MgGe2O5 (Pbam)

This crystal was derived from CaGe2O5 (Pbam) by replacing Ca by Mg.

Method
r2SCAN: meta-GGA DFT (VASP), gave the structure
HSE06: hybrid DFT (VASP), at the r2SCAN geometry
PBEsol: plane-wave DFT (VASP), relaxed for itself
SevenNet-0: machine-learned potential, relaxed for itself

Computing times, on virtual CPUs of a shared Intel Xeon server
Method | k-points | One run
r2SCAN (VASP) | 3×3×4 | 3.8 min on 6 CPUs
PBEsol (VASP) | 3×3×4 | 5.1 min on 2 CPUs
r2SCAN+rVV10 (VASP) | 3×3×4 | 7.2 min on 2 CPUs
OFR2 (VASP) | 3×3×4 | 3.1 min on 4 CPUs
HSE06 (VASP) | 2×2×2 | 9.2 min on 16 CPUs
HSE06+BSE (VASP) | 3×3×4 | 25 min on 16 CPUs
SevenNet-0 | n/a | 1 s on 1 CPU
One run is the wall time to compute the 32-atom cell from scratch, at fixed geometry with those k-points, plus any analysis of its bands, orbitals and charges, which differs between methods. The time of a method with +BSE in its name includes its semilocal bands and screening, but not the run whose gap it borrows.

Structure
data_MgGe2O5
_symmetry_space_group_name_H-M 'Pbam'
_symmetry_Int_Tables_number 55
_cell_length_a 7.347
_cell_length_b 7.819
_cell_length_c 5.615
_cell_angle_alpha 90
_cell_angle_beta 90
_cell_angle_gamma 90
loop_
_atom_site_label
_atom_site_fract_x
_atom_site_fract_y
_atom_site_fract_z
O1 0 0.5 0.2815
O2 0.1515 0.08 0
O3 0.1428 0.0945 0.5
O4 0.3632 0.3033 0.2561
Mg1 0.1651 0.3524 0
Ge1 0 0 0.2444
Ge2 0.3822 0.1502 0.5

Mg has 6 O at 2.08 to 2.30 Å.

Properties
Band gap (eV): r2SCAN gives 3.59, HSE06 gives 4.78, PBEsol gives 2.81
Formation energy (eV/atom): r2SCAN gives −2.132, PBEsol gives −2.032, SevenNet-0 gives −1.932
Volume per atom (Å³): r2SCAN gives 10.08, PBEsol gives 10.13, SevenNet-0 gives 10.44
Harmonic-mean electron mass (m_e): r2SCAN gives 0.327, PBEsol gives 0.303
Harmonic-mean hole mass (m_e): r2SCAN gives 2.58, PBEsol gives 2.53

In r2SCAN the gap is direct; the valence edge is mainly O p; the conduction edge is mainly Ge s and O s. Excitons were added by the Bethe-Salpeter equation (HSE06+BSE, in VASP), on PBEsol bands moved rigidly to the gap of HSE06. The equation's k-mesh and limited bands can put its refractive index 5% off, or 10% near the absorption edge. HSE06's gap is often 1 to 3 eV too narrow in a wide-gap crystal, and about 1 eV in a thin film, which puts the excitons too low by as much, and an index up to 15% too high. In HSE06+BSE, the mean refractive index at 589 nm is 1.94.